Relaxed structures: In2AlN2P

In In2AlN2P, one P atom in 4 (next to 4 In) was replaced by Si, As or Se. All runs used one cell of 24 atoms, in which the atoms and the lattice relaxed.

In2AlN2P (Pm), relaxed in r2SCAN:
{"group": "Pm", "cell": {"a": 6.232, "b": 3.567, "c": 8.91, "beta": 92.83}, "sites": [["Al", "1b", 0.1282, 0.5, 0.3515], ["Al", "1b", 0.5073, 0.5, 0.9615], ["In", "1a", 0.0283, 0, 0.0233], ["In", "1a", 0.3002, 0, 0.6594], ["In", "1a", 0.689, 0, 0.31], ["In", "1b", 0.869, 0.5, 0.7037], ["N", "1a", 0.0274, 0, 0.2738], ["N", "1a", 0.3568, 0, 0.9063], ["N", "1b", 0.1495, 0.5, 0.565], ["N", "1b", 0.828, 0.5, 0.9451], ["P", "1a", 0.6663, 0, 0.5829], ["P", "1b", 0.45, 0.5, 0.2174]]}

In2AlN2P (Pm), relaxed in HSE06:
{"group": "Pm", "cell": {"a": 6.212, "b": 3.568, "c": 8.881, "beta": 92.9}, "sites": [["Al", "1b", 0.1275, 0.5, 0.352], ["Al", "1b", 0.5081, 0.5, 0.9614], ["In", "1a", 0.0296, 0, 0.0237], ["In", "1a", 0.3001, 0, 0.659], ["In", "1a", 0.6884, 0, 0.3095], ["In", "1b", 0.8679, 0.5, 0.7036], ["N", "1a", 0.0266, 0, 0.2733], ["N", "1a", 0.3556, 0, 0.9059], ["N", "1b", 0.1495, 0.5, 0.5663], ["N", "1b", 0.8306, 0.5, 0.945], ["P", "1a", 0.6665, 0, 0.5829], ["P", "1b", 0.4498, 0.5, 0.2175]]}

Si substituting for P (next to 4 In) in In2AlN2P (Pm), 1 in 4, relaxed in r2SCAN:
24
Lattice="0 -6.9498 0 6.333 -3.4749 0.1158 0.1635 3.4749 8.9987" pbc="T T T"
In 6.174 -6.95 0.342
In 6.142 -3.475 0.317
P 3.518 -5.215 2.013
P 3.518 -1.735 2.013
N 6.172 -3.475 2.538
N 6.221 -6.95 2.58
In 2.008 -3.475 2.844
In 1.96 0 2.764
Al 5.571 -8.688 3.274
Al 5.571 -5.211 3.274
N 5.502 -5.2 5.18
N 5.502 -1.749 5.18
Si 2.28 0 5.184
P 2.192 -3.475 5.299
In 4.549 -6.95 6.032
In 4.518 -3.475 6.019
In 0.913 -1.668 6.394
In 0.913 1.668 6.394
N 4.222 -3.475 8.223
N 4.241 0 8.237
N 1.256 -1.746 8.542
N 1.256 1.746 8.542
Al 3.293 -5.216 8.71
Al 3.293 -1.734 8.71

Si substituting for P (next to 4 In) in In2AlN2P (Pm), 1 in 4, relaxed in PBEsol:
24
Lattice="0 -6.9017 0 6.3271 -3.4508 0.1181 0.1667 3.4508 8.9867" pbc="T T T"
In 6.149 -6.902 0.344
In 6.116 -3.451 0.311
P 3.534 -5.178 2.006
P 3.534 -1.723 2.006
N 6.157 -3.451 2.53
N 6.216 -6.902 2.579
In 1.946 0 2.731
In 2.004 -3.451 2.837
Al 5.578 -8.627 3.286
Al 5.578 -5.176 3.286
Si 2.299 0 5.149
N 5.513 -5.162 5.191
N 5.513 -1.74 5.191
P 2.198 -3.451 5.289
In 4.555 -6.902 6.035
In 4.515 -3.451 6.025
In 0.926 -1.646 6.395
In 0.926 1.646 6.395
N 4.212 -3.451 8.217
N 4.227 0 8.224
N 1.247 -1.734 8.539
N 1.247 1.734 8.539
Al 3.28 -5.18 8.688
Al 3.28 -1.722 8.688

Si substituting for P (next to 4 In) in In2AlN2P (Pm), 1 in 4, relaxed in HSE06:
24
Lattice="0 -6.9504 0 6.3106 -3.4752 0.1209 0.1707 3.4752 8.9664" pbc="T T T"
In 6.103 -3.475 0.325
In 6.137 -6.95 0.354
P 3.513 -5.213 2.01
P 3.513 -1.737 2.01
N 6.155 -3.475 2.531
N 6.209 -6.95 2.577
In 1.96 -6.95 2.728
In 2.012 -3.475 2.828
Al 5.56 -8.689 3.275
Al 5.56 -5.212 3.275
Si 2.285 0 5.145
N 5.492 -5.199 5.183
N 5.492 -1.752 5.183
P 2.189 -3.475 5.281
In 4.543 -6.95 6.012
In 4.507 -3.475 6.001
In 0.925 -1.662 6.374
In 0.925 1.662 6.374
N 4.218 -3.475 8.195
N 4.235 0 8.204
N 1.235 -1.744 8.513
N 1.235 1.744 8.513
Al 3.282 -5.217 8.683
Al 3.282 -1.734 8.683

As substituting for P (next to 4 In) in In2AlN2P (Pm), 1 in 4, relaxed in r2SCAN:
24
Lattice="0 -7.139 0 6.2584 -3.5695 0.1564 0.2202 3.5695 8.9378" pbc="T T T"
In 6.091 -7.139 0.371
In 6.064 -3.569 0.359
P 3.495 -5.337 2.026
P 3.495 -1.802 2.026
N 6.15 -7.139 2.61
N 6.132 -3.569 2.589
In 2.001 -7.139 2.707
In 2.011 -3.569 2.84
Al 5.534 -8.922 3.285
Al 5.534 -5.356 3.285
N 5.454 -5.348 5.187
N 5.454 -1.791 5.187
As 2.23 0 5.204
P 2.217 -3.569 5.28
In 4.56 -7.139 6.015
In 4.526 -3.569 6.011
In 0.96 -1.794 6.337
In 0.96 1.794 6.337
N 4.223 -3.569 8.207
N 4.225 0 8.197
N 1.285 -1.788 8.489
N 1.285 1.788 8.489
Al 3.298 -5.355 8.672
Al 3.298 -1.784 8.672

As substituting for P (next to 4 In) in In2AlN2P (Pm), 1 in 4, relaxed in PBEsol:
24
Lattice="0 -7.0911 0 6.2521 -3.5455 0.1599 0.2253 3.5455 8.9244" pbc="T T T"
In 6.064 -7.091 0.375
In 6.035 -3.546 0.357
P 3.514 -5.297 2.019
P 3.514 -1.794 2.019
N 6.144 -7.091 2.611
N 6.123 -3.546 2.585
In 1.997 -7.091 2.669
In 2.008 -3.546 2.826
Al 5.544 -8.862 3.296
Al 5.544 -5.32 3.296
N 5.465 -5.31 5.199
N 5.465 -1.781 5.199
As 2.246 0 5.165
P 2.227 -3.546 5.261
In 4.564 -7.091 6.019
In 4.526 -3.546 6.018
In 0.97 -1.776 6.341
In 0.97 1.776 6.341
N 4.208 -3.546 8.201
N 4.208 0 8.186
N 1.274 -1.776 8.487
N 1.274 1.776 8.487
Al 3.288 -5.32 8.651
Al 3.288 -1.771 8.651

As substituting for P (next to 4 In) in In2AlN2P (Pm), 1 in 4, relaxed in HSE06:
24
Lattice="0 -7.1521 0 6.2289 -3.576 0.1643 0.2311 3.576 8.9053" pbc="T T T"
In 6.054 -7.152 0.382
In 6.027 -3.576 0.37
P 3.484 -5.347 2.021
P 3.484 -1.806 2.021
N 6.13 -7.152 2.605
N 6.113 -3.576 2.583
In 2.002 -7.152 2.696
In 2.011 -3.576 2.833
Al 5.517 -8.938 3.285
Al 5.517 -5.366 3.285
N 5.434 -5.358 5.187
N 5.434 -1.794 5.187
As 2.222 0 5.189
P 2.21 -3.576 5.268
In 4.546 -7.152 5.992
In 4.514 -3.576 5.99
In 0.972 -1.797 6.313
In 0.972 1.797 6.313
N 4.223 -3.576 8.179
N 4.225 0 8.167
N 1.271 -1.791 8.459
N 1.271 1.791 8.459
Al 3.288 -5.366 8.641
Al 3.288 -1.786 8.641

Se substituting for P (next to 4 In) in In2AlN2P (Pm), 1 in 4, relaxed in r2SCAN:
24
Lattice="0 -7.115 0 6.3111 -3.5575 0.1329 0.1884 3.5575 8.9444" pbc="T T T"
In 6.152 -7.115 0.33
In 6.12 -3.558 0.289
P 3.515 -5.292 2.039
P 3.515 -1.823 2.039
In 2.004 -7.115 2.557
N 6.184 -7.115 2.591
N 6.186 -3.558 2.565
In 1.992 -3.558 2.854
Al 5.567 -8.89 3.26
Al 5.567 -5.34 3.26
Se 2.251 0 5.142
N 5.482 -5.321 5.169
N 5.482 -1.794 5.169
P 2.229 -3.558 5.299
In 4.63 -7.115 6.036
In 4.546 -3.558 6.049
In 0.924 -1.809 6.364
In 0.924 1.809 6.364
N 4.195 -3.558 8.228
N 4.166 0 8.168
N 1.295 -1.764 8.496
N 1.295 1.764 8.496
Al 3.29 -5.341 8.685
Al 3.29 -1.774 8.685

Se substituting for P (next to 4 In) in In2AlN2P (Pm), 1 in 4, relaxed in PBEsol:
24
Lattice="0 -7.0983 0 6.2814 -3.5492 0.1445 0.2044 3.5492 8.9223" pbc="T T T"
In 6.101 -7.098 0.348
In 6.068 -3.549 0.301
P 3.522 -5.27 2.034
P 3.522 -1.828 2.034
In 2.007 -7.098 2.517
N 6.155 -7.098 2.599
N 6.159 -3.549 2.569
In 1.987 -3.549 2.847
Al 5.561 -8.871 3.273
Al 5.561 -5.325 3.273
Se 2.257 0 5.102
N 5.476 -5.306 5.182
N 5.476 -1.792 5.182
P 2.233 -3.549 5.287
In 4.619 -7.098 6.03
In 4.539 -3.549 6.051
In 0.942 -1.796 6.356
In 0.942 1.796 6.356
N 4.184 -3.549 8.221
N 4.156 0 8.153
N 1.284 -1.759 8.488
N 1.284 1.759 8.488
Al 3.281 -5.329 8.66
Al 3.281 -1.77 8.66

Se substituting for P (next to 4 In) in In2AlN2P (Pm), 1 in 4, relaxed in HSE06:
24
Lattice="0 -7.1042 0 6.2999 -3.5521 0.1339 0.1899 3.5521 8.9218" pbc="T T T"
In 6.138 -7.104 0.33
In 6.104 -3.552 0.29
P 3.508 -5.282 2.038
P 3.508 -1.822 2.038
In 2 -7.104 2.545
N 6.175 -7.104 2.58
N 6.179 -3.552 2.554
In 1.984 -3.552 2.844
Al 5.56 -8.877 3.258
Al 5.56 -5.332 3.258
Se 2.248 0 5.126
N 5.476 -5.314 5.17
N 5.476 -1.79 5.17
P 2.23 -3.552 5.284
In 4.62 -7.104 6.021
In 4.542 -3.552 6.036
In 0.93 -1.806 6.347
In 0.93 1.806 6.347
N 4.172 0 8.145
N 4.198 -3.552 8.206
N 1.281 -1.763 8.473
N 1.281 1.763 8.473
Al 3.283 -5.332 8.662
Al 3.283 -1.772 8.662
